Relaxed structures: CaZn2As2

Films of CaZn2As2 with (10-11) faces were cut to different thicknesses. Each has the bulk's composition, and bare surfaces. Indices refer to the conventional cell of the ordered crystal (P-3m1). The in-plane lattice was held at the bulk's, and all atoms relaxed.

CaZn2As2 (P-3m1), relaxed in PBE (VASP):
{"group": "P-3m1", "cell": {"a": 4.193, "c": 7.034}, "sites": [["As", "2d", "1/3", "2/3", 0.2577], ["Ca", "1a", 0, 0, 0], ["Zn", "2d", "1/3", "2/3", 0.6314]]}

The (10-11) surface of CaZn2As2 (P-3m1), 6.4 Å film, relaxed in PBE (VASP):
10
Lattice="8.1893 -0.0018 0 -1.0726 4.0536 0 0 0 18.8593" pbc="T T F"
As 0.276 2.242 6.298
Zn 0.746 0.197 7.617
Zn 2.018 2.703 7.91
Ca 6.201 1.641 8.105
As 3.449 0.913 8.942
As 6.499 3.888 9.918
Ca 3.747 3.16 10.755
Zn -0.261 2.1 10.95
Zn 2.084 0.552 11.242
As 1.482 2.561 12.562

The (10-11) surface of CaZn2As2 (P-3m1), 9.7 Å film, relaxed in PBE (VASP):
15
Lattice="8.1893 -0.0018 0 -1.0726 4.0536 0 0 0 22.0835" pbc="T T F"
As 0.345 2.26 6.296
Zn 0.83 0.22 7.576
Zn 2.092 2.722 7.938
Ca 6.228 1.648 8.065
As 3.531 0.934 8.982
As 6.57 3.907 9.845
Zn 1.779 0.471 10.754
Ca 3.902 3.201 11.042
Zn 7.097 1.878 11.329
As 1.234 2.495 12.238
As 5.345 1.414 13.102
Ca 2.648 0.701 14.019
Zn 5.712 3.68 14.146
Zn -0.143 2.131 14.507
As 0.341 0.09 15.788

The (10-11) surface of CaZn2As2 (P-3m1), 12.9 Å film, relaxed in PBE (VASP):
20
Lattice="8.1893 -0.0018 0 -1.0726 4.0536 0 0 0 25.3077" pbc="T T F"
As 0.369 2.266 6.288
Zn 0.838 0.222 7.566
Ca 6.229 1.648 8.043
Zn 2.089 2.721 7.962
As 3.527 0.933 9.011
As 6.59 3.912 9.81
Zn 1.796 0.475 10.834
Ca 3.917 3.205 11.021
Zn 7.202 1.906 11.247
As 1.307 2.515 12.3
As 5.425 1.436 13.008
Zn -0.47 2.044 14.061
Ca 2.815 0.745 14.286
Zn 4.936 3.475 14.474
As 0.142 0.038 15.497
As 3.205 3.017 16.297
Zn 4.643 1.229 17.345
Ca 0.504 2.302 17.265
Zn 5.894 3.728 17.742
As 6.363 1.684 19.019
